Computed properties of Zn3SeTe2 (Cmc21)

The starting structure is that of ZnTe (P6_3mc), with 1/3 of the Te replaced by Se in one ordered arrangement.

We optimised the atoms and lattice with plane-wave PBE in GPAW, keeping the symmetry. We then ran the hybrid HSEsol (VASP) and GLLB-SC (GPAW) on the result. For comparison we relaxed it with the machine-learned potential SevenNet-l3i5.

Computing times, on virtual CPUs of a shared server
Method | k-points | One run
PBE (GPAW) | 6×4×6 | 5 min on 8 CPUs
GLLB-SC (GPAW) | 6×4×6 | 11 min on 4 CPUs
HSEsol (VASP) | 3×2×3 | not given
SevenNet-l3i5 | n/a | under 1 s on 1 CPU
One run is the wall time to compute the 12-atom cell from scratch, at fixed geometry with those k-points, plus any analysis of its bands, orbitals and charges, which differs between methods.

Spin-orbit coupling is left out of the properties listed below, though the crystal holds Te.

The crystal is orthorhombic, Cmc21 (No. 36), with a = 4.255 Å, b = 22.045 Å, c = 6.980 Å. Its sites are Zn 4a (0, 0.2213, 0.506), 4a (0, 0.5499, 0.484), 4a (0, 0.1044, 0.008); Se 4a (0, 0.5543, 0.124); Te 4a (0, 0.2191, 0.128), 4a (0, 0.1067, 0.625).

At 0 K, local-orbital PBE+D3 in the program SIESTA finds no imaginary vibration at the zone centre.

Property | Method and value
Band gap (eV) | PBE gives 0.97, HSEsol gives 1.80, GLLB-SC gives 1.65
Formation energy (eV/atom) | PBE gives −0.530, SevenNet-l3i5 gives −0.539
Volume per atom (Å³) | PBE gives 27.28, SevenNet-l3i5 gives 27.55
Bulk modulus (GPa) | SevenNet-l3i5 gives 48
Harmonic-mean electron mass (m_e) | GLLB-SC gives 0.103
Harmonic-mean hole mass (m_e) | GLLB-SC gives 0.26

In PBE the gap is direct; the valence edge is mainly Te p; the conduction edge is mainly Zn s and Te s. The force field Stillinger-Weber disagrees on the bulk modulus, giving 67 GPa. Local-orbital PBE+D3 in the program SIESTA disagrees on the formation energy, giving −0.394 eV/atom.